Relaxed structures: MgGeO3

In MgGeO3, every Ge atom was replaced by Ti or Sn. Each began in the structure of MgGeO3, and the atoms and the lattice relaxed within its symmetry.

MgTiO3 (R-3), held on the lattice of MgGeO3, relaxed in PBEsol (VASP):
{"group": "R-3", "cell": {"a": 4.962, "c": 13.759}, "sites": [["Mg", "6c", 0, 0, 0.3542], ["O", "18f", 0.0181, 0.7042, 0.7529], ["Ti", "6c", 0, 0, 0.1446]]}
